NaLaCu10 (P6/mmm)

This crystal was derived from NaYPd10 (P6/mmm; itself made from CaPt5 by substitution) by replacing Y by La, then replacing Pd by Cu.

VASP relaxed the cell in PBEsol, with PBE PAW potentials (Na_pv, Cu, La), a 500 eV cutoff, Gaussian smearing of 0.1 eV. A copy was also relaxed with the machine-learned potential PET-OMat-S.

Computing times, on virtual CPUs of a shared server
Method | k-points | One run
PBEsol (VASP) | 7×7×4 | 4.7 min on 2 CPUs
PET-OMat-S | n/a | under 1 s on 1 CPU
One run is the wall time to compute the 12-atom cell from scratch, at fixed geometry with those k-points, plus any analysis of its bands, orbitals and charges, which differs between methods.

The density of states is a broadened average over interpolated bands, and can be 20% or more from the value at the Fermi level itself.

The crystal is hexagonal (P6/mmm). Its primitive cell in POSCAR format:
NaLaCu10
1.0
0 2.5128 -4.3523
0 2.5128 4.3523
8.0131 0 0
Na La Cu
1 1 10
Direct
0 0 0.5
0 0 0
0.3333 0.6667 0
0.6667 0.3333 0
0.5 0 0.2527
0.5 0.5 0.2527
0 0.5 0.2527
0.3333 0.6667 0.5
0.6667 0.3333 0.5
0.5 0 0.7473
0.5 0.5 0.7473
0 0.5 0.7473

Property | PBEsol | PET-OMat-S
Formation energy (eV/atom) | −0.013 | −0.051
Volume per atom (Å³) | 14.61 | 15.20
Bulk modulus (GPa) | n/a | 92
Density of states within 0.4 eV of E_F (states/eV per atom) | 0.42 | n/a

It has no band gap in PBEsol, and the states at the Fermi level are mainly Cu d and Cu p.

At 0 K, PET-OMat-S finds no imaginary vibration in a supercell of 48 atoms.